Trigonal NbSnPtTe6 from first principles

NbSnPtTe6 was derived from NbSnPtS6 (R3; itself made from SnS2 by substitution) by replacing S by Te.

Method
The geometry is from r2SCAN+rVV10 (our DFT code, 500 eV cutoff) under symmetry constraints. Single-point runs followed with the hybrid HSE06 (our DFT code) and the hybrid HISS+SOC (our DFT code). Values from rVV10 (our DFT code) follow a separate relaxation.

Computing times, on virtual CPUs of a shared AMD EPYC server
Method | k-points | One run
r2SCAN+rVV10 (our DFT code) | 6×6×6 | 93 s on 2 CPUs
r2SCAN+rVV10 (VASP) | 6×6×6 | not given
rVV10 (our DFT code) | 6×6×6 | 1.8 min on 1 CPU
r2SCAN (our DFT code) | 6×6×6 | 94 s on 1 CPU
HSE06 (our DFT code) | 6×6×6 | 2.2 min on 12 CPUs
HISS+SOC (our DFT code) | 6×6×6 | 14 min on 16 CPUs
One run is the wall time to compute the 9-atom cell from scratch, at fixed geometry with those k-points, plus any analysis of its bands, orbitals and charges, which differs between methods.

A machine-learned potential finds that this structure, once disturbed, distorts and gains at least 16 meV per atom. HSE06 tends to make a metal's bands too wide and its moments too large, so a GGA is often nearer to measurement. HISS+SOC tends to make a metal's bands too wide and its moments too large, so a GGA is often nearer to measurement. HISS is a doubly range-separated hybrid on PBE, with exact exchange only at middle range. The density of states is a broadened average over interpolated bands, and can be 20% or more from the value at the Fermi level itself.

Structure
Trigonal, R3 (No. 146, hexagonal axes), with a = 7.194 Å, c = 17.583 Å
Te 9b (0.3443, 0.3088, 0.2466), 9b (0.0355, 0.3269, 0.0863)
Nb 3a (0, 0, 0.3331)
Sn 3a (0, 0, 0.6674)
Pt 3a (0, 0, 0.0006)

Properties
Property | Method and value
Formation energy (eV/atom) | r2SCAN+rVV10 gives −0.297, rVV10 gives −0.227
Volume per atom (Å³) | r2SCAN+rVV10 gives 29.19, rVV10 gives 30.54
Density of states at E_F (states/eV per atom) | r2SCAN+rVV10 gives 0.44, HSE06 gives 0.37, rVV10 gives 0.50, HISS+SOC gives 0.35

It has no band gap in r2SCAN+rVV10, and the states at the Fermi level are mainly Te p and Nb d. It has none in HSE06 or HISS+SOC either.